Cu2TiWO6 (R-3)

Cu2TiWO6 was modelled from Cu2ZrWO6 (R3; itself made from LiTaO3 by substitution) by replacing Zr by Ti.

Method
GPAW relaxed the cell in PBEsol, with GPAW's PBE PAW data sets, plane waves to 800 eV, Gaussian smearing of 0.02 eV. A copy was also relaxed with the machine-learned potential PET-MAD-S 1.6.

Computing times, on virtual CPUs of a shared server
Method | k-points | One run
PBEsol (GPAW) | 6×6×6 | 4 min on 2 CPUs
mBJ (VASP) | 6×6×6 | not given
PET-MAD-S 1.6 | n/a | under 1 s on 1 CPU
One run is the wall time to compute the 10-atom cell from scratch, at fixed geometry with those k-points, plus any analysis of its bands, orbitals and charges, which differs between methods.

Spin-orbit coupling is left out of the properties listed below, though the crystal holds W.

Structure
Trigonal, R-3 (No. 148, hexagonal axes), with a = 5.092 Å, c = 13.841 Å
O 18f (0.0041, 0.3871, 0.2492)
Cu 6c (0, 0, 0.2559)
Ti 3a (0, 0, 0)
W 3b (0, 0, 1/2)

Ti has 6 O at 1.98 Å; Cu has 3 O at 1.96 Å; W has 6 O at 1.94 Å.

Stability
At 0 K, PET-MAD-S 1.6 finds it unstable, with imaginary vibration at the zone centre (down to 100i cm⁻¹).

Properties
Property | PBEsol | PET-MAD-S 1.6
Band gap (eV) | 0.14 | n/a
Formation energy (eV/atom) | −1.822 | n/a
Volume per atom (Å³) | 10.36 | 10.40
Bulk modulus (GPa) | n/a | 213